KZnN3O6 (R3)

KZnN3O6 was modelled from KCdN3O6 (R3) by replacing Cd by Zn.

The geometry is from PBEsol (VASP, 520 eV cutoff) under symmetry constraints. Single-point runs followed with the hybrid HSE06 (Quantum ESPRESSO). Values from the machine-learned potential SevenNet-l3i5 and the hybrid CAM-B3LYP (VASP) follow a separate relaxation.

Computing times, on virtual CPUs of a shared Intel Xeon server
Method | k-points | One run
PBEsol (VASP) | 5×5×5 | not given
HSE06 (Quantum ESPRESSO) | 3×3×3 | 4.8 min on 16 CPUs
CAM-B3LYP (VASP) | 3×3×3 | not given
HSE06+BSE (VASP) | 6×6×6 | not given
SevenNet-l3i5 | n/a | under 1 s on 1 CPU
One run is the wall time to compute the 11-atom cell from scratch, at fixed geometry with those k-points, plus any analysis of its bands, orbitals and charges, which differs between methods. Semilocal runs correct the energies, forces and stresses of CAM-B3LYP (VASP) for a coarse k-mesh, and a single run's time leaves them out. The time of a method with +BSE in its name includes its semilocal bands and screening, but not the run whose gap it borrows.

CAM-B3LYP is a long-range-corrected hybrid that was made for molecules, and leaves out a solid's screening. CAM-B3LYP typically makes a semiconductor's gap 2.5 eV too wide.

data_KZnN3O6
_symmetry_space_group_name_H-M 'R3'
_symmetry_Int_Tables_number 146
_cell_length_a 7.331
_cell_length_b 7.331
_cell_length_c 8.549
_cell_angle_alpha 90
_cell_angle_beta 90
_cell_angle_gamma 120
loop_
_atom_site_label
_atom_site_fract_x
_atom_site_fract_y
_atom_site_fract_z
N1 0.1962 0.401 0.3059
O1 0.0194 0.2321 0.2956
O2 0.6464 0.0765 0.0809
K1 0 0 0.0085
Zn1 0 0 0.4672

Zn has 3 N at 2.24 and 3 O at 2.20 Å.

Band gap (eV): PBEsol gives 2.10, HSE06 gives 4.00, CAM-B3LYP gives 7.58
Formation energy (eV/atom): PBEsol gives −0.748, SevenNet-l3i5 gives −0.646
Volume per atom (Å³): PBEsol gives 12.06, SevenNet-l3i5 gives 13.11, CAM-B3LYP gives 12.42
Mean static permittivity: PBEsol gives 8.3
Bulk modulus (GPa): PBEsol gives 35, SevenNet-l3i5 gives 25
Mean electronic permittivity: PBEsol gives 3.21
Shear modulus (GPa): PBEsol gives 18, SevenNet-l3i5 gives 11
Debye temperature from elasticity (K): PBEsol gives 352, SevenNet-l3i5 gives 282
Highest TO phonon at Γ (cm⁻¹): PBEsol gives 1422, SevenNet-l3i5 gives 1416

In PBEsol the gap is direct; the conduction edge is mainly N p and O p. Excitons were added by the Bethe-Salpeter equation (HSE06+BSE, in VASP), on r2SCAN bands moved rigidly to the gap of HSE06. In tests, such excitons' binding energies lay 10 to 90% above those of published calculations. The ions are held still. In a polar crystal their screening weakens the real binding, at times severalfold if it is well under 1 eV. HSE06's gap is often 1 to 3 eV too narrow in a wide-gap crystal, and about 1 eV in a thin film, which puts the excitons too low by as much, and an index up to 15% too high. In HSE06+BSE, the lowest direct exciton's binding energy is 2.71 eV and the lowest bright exciton's energy is 3.01 eV. The binding energy counts from the smallest direct gap, and that exciton is dark or weak.

At 0 K, PBEsol finds no imaginary vibration at the zone centre.